Relaxed structures: OsCl4

One point defect at a time was put into OsCl4: Cl vacancy (1-fold site); Cl vacancy (2-fold site). The perfect cell has 30 atoms. Its lattice was held, and the atoms relaxed.

OsCl4 (Cmmm), spin-polarized, relaxed in r2SCAN+D3(BJ)-ATM:
{"group": "Cmmm", "cell": {"a": 7.984, "b": 8.354, "c": 3.587}, "sites": [["Cl", "4g", 0.2168, 0.5, 0], ["Cl", "4j", 0, 0.1872, 0.5], ["Os", "2a", 0, 0, 0]]}

A neutral Cl vacancy (1-fold site) in OsCl4 (Cmmm), 30-atom cell, spin-polarized, relaxed in r2SCAN+D3(BJ):
{"group": "Imm2", "cell": {"a": 8.3, "b": 21.514, "c": 7.961}, "sites": [["Cl", "2a", 0, 0, 0.6924], ["Cl", "2b", 0, 0.5, 0.2873], ["Cl", "2b", 0, 0.5, 0.7195], ["Cl", "4d", 0, 0.1642, 0.2853], ["Cl", "4d", 0, 0.1672, 0.7164], ["Cl", "4d", 0, 0.333, 0.2866], ["Cl", "4d", 0, 0.3335, 0.7185], ["Cl", "8e", 0.186, 0.0814, 0.9989], ["Cl", "8e", 0.1877, 0.2495, 0.0027], ["Cl", "8e", 0.1883, 0.4166, 0.0032], ["Os", "2a", 0, 0, 0.97], ["Os", "2b", 0, 0.5, 0.0037], ["Os", "4d", 0, 0.1659, 0.0005], ["Os", "4d", 0, 0.3329, 0.0027]]}

A neutral Cl vacancy (1-fold site) in OsCl4 (Cmmm), 30-atom cell, spin-polarized, relaxed in rVV10:
{"group": "Imm2", "cell": {"a": 8.125, "b": 21.838, "c": 7.939}, "sites": [["Cl", "2a", 0, 0, 0.3134], ["Cl", "2b", 0, 0.5, 0.287], ["Cl", "2b", 0, 0.5, 0.7094], ["Cl", "4d", 0, 0.1648, 0.7082], ["Cl", "4d", 0, 0.1668, 0.2869], ["Cl", "4d", 0, 0.3334, 0.2872], ["Cl", "4d", 0, 0.3338, 0.7086], ["Cl", "8e", 0.1918, 0.0811, 0.9984], ["Cl", "8e", 0.1942, 0.2496, 0.9969], ["Cl", "8e", 0.1954, 0.4167, 0.9987], ["Os", "2a", 0, 0, 0.0321], ["Os", "2b", 0, 0.5, 0.9979], ["Os", "4d", 0, 0.1662, 0.9976], ["Os", "4d", 0, 0.333, 0.9975]]}

A neutral Cl vacancy (1-fold site) in OsCl4 (Cmmm), 30-atom cell, spin-polarized, relaxed in r2SCAN+D3(BJ)-ATM:
{"group": "Imm2", "cell": {"a": 8.354, "b": 21.525, "c": 7.984}, "sites": [["Cl", "2a", 0, 0, 0.6914], ["Cl", "2b", 0, 0.5, 0.2881], ["Cl", "2b", 0, 0.5, 0.7216], ["Cl", "4d", 0, 0.1637, 0.2837], ["Cl", "4d", 0, 0.1675, 0.7163], ["Cl", "4d", 0, 0.3326, 0.2867], ["Cl", "4d", 0, 0.3338, 0.72], ["Cl", "8e", 0.1849, 0.0814, 0.997], ["Cl", "8e", 0.1865, 0.2494, 0.0028], ["Cl", "8e", 0.187, 0.4166, 0.0047], ["Os", "2a", 0, 0, 0.9684], ["Os", "2b", 0, 0.5, 0.0051], ["Os", "4d", 0, 0.1659, 0.9997], ["Os", "4d", 0, 0.3329, 0.0035]]}

A neutral Cl vacancy (2-fold site) in OsCl4 (Cmmm), 30-atom cell, spin-polarized, relaxed in r2SCAN+D3(BJ):
29
Lattice="7.9614 0 0 0 -8.3 0 3.9807 4.15 -10.7568" pbc="T T T"
Os 7.961 -0.008 -10.679
Cl 6.242 4.135 -10.75
Cl 9.681 4.135 -10.75
Cl 5.72 0.126 -10.63
Cl 10.203 0.126 -10.63
Cl 3.981 -2.578 -8.964
Cl 7.961 -1.617 -8.981
Cl 3.981 2.607 -8.954
Cl 5.732 0.063 -7.288
Cl 10.191 0.063 -7.288
Cl 6.244 -4.155 -7.172
Cl 9.679 -4.155 -7.172
Os 3.981 -4.138 -7.16
Os 7.961 -0.15 -7.199
Cl 3.981 -5.705 -5.375
Cl 3.981 -2.577 -5.363
Cl 7.961 -1.572 -5.377
Cl 7.961 1.521 -5.418
Os 3.981 -4.165 -3.554
Cl 1.717 -4.143 -3.576
Cl 6.245 -4.143 -3.576
Cl 2.259 -0.028 -3.609
Cl 5.702 -0.028 -3.609
Os 7.961 -0.023 -3.604
Cl 3.981 -5.792 -1.865
Cl 7.961 -6.746 -1.81
Cl 3.981 -2.612 -1.758
Cl 7.961 -1.564 -1.79
Os 0 -8.297 -0.002

A neutral Cl vacancy (2-fold site) in OsCl4 (Cmmm), 30-atom cell, spin-polarized, relaxed in rVV10:
29
Lattice="7.9389 0 0 0 -8.1246 0 3.9694 4.0623 -10.9192" pbc="T T T"
Cl 6.262 4.041 -10.909
Cl 9.616 4.041 -10.909
Os 7.939 -0.034 -10.826
Cl 5.672 0.116 -10.777
Cl 10.206 0.116 -10.777
Cl 3.969 -2.466 -9.101
Cl 7.939 -1.664 -9.124
Cl 3.969 2.508 -9.09
Cl 5.677 0.05 -7.415
Cl 10.201 0.05 -7.415
Cl 6.263 -4.071 -7.282
Cl 9.615 -4.071 -7.282
Os 3.969 -4.044 -7.266
Os 7.939 -0.152 -7.349
Cl 7.939 1.546 -5.528
Cl 3.969 -5.629 -5.45
Cl 3.969 -2.465 -5.436
Cl 7.939 -1.589 -5.449
Cl 2.292 -0.004 -3.666
Cl 5.647 -0.004 -3.666
Os 7.939 -0.01 -3.676
Cl 1.676 -4.054 -3.619
Os 3.969 -4.069 -3.598
Cl 6.263 -4.054 -3.619
Cl 3.969 -5.7 -1.863
Cl 7.939 -6.537 -1.838
Cl 3.969 -2.497 -1.764
Cl 7.939 -1.572 -1.827
Os 7.939 -8.114 -0.006

A neutral Cl vacancy (2-fold site) in OsCl4 (Cmmm), 30-atom cell, spin-polarized, relaxed in r2SCAN+D3(BJ)-ATM:
29
Lattice="7.9836 0 0 0 -8.3542 0 3.9918 4.1771 -10.7624" pbc="T T T"
Cl 6.253 4.165 -10.757
Cl 9.714 4.165 -10.757
Os 7.984 -0.012 -10.685
Cl 5.742 0.124 -10.635
Cl 10.225 0.124 -10.635
Cl 3.992 -2.603 -8.969
Cl 7.984 -1.62 -8.984
Cl 3.992 2.634 -8.958
Cl 5.754 0.062 -7.292
Cl 10.213 0.062 -7.292
Os 3.992 -4.164 -7.164
Cl 6.255 -4.179 -7.175
Cl 9.712 -4.179 -7.175
Os 7.984 -0.152 -7.202
Cl 3.992 -5.731 -5.379
Cl 3.992 -2.603 -5.365
Cl 7.984 -1.574 -5.379
Cl 7.984 1.52 -5.421
Cl 1.727 -4.17 -3.577
Os 3.992 -4.192 -3.557
Cl 6.256 -4.17 -3.577
Cl 2.259 -0.029 -3.611
Cl 5.724 -0.029 -3.611
Os 7.984 -0.024 -3.606
Cl 3.992 -5.821 -1.868
Cl 7.984 -6.801 -1.812
Cl 3.992 -2.642 -1.758
Cl 7.984 -1.565 -1.79
Os 0 -8.35 -0.002
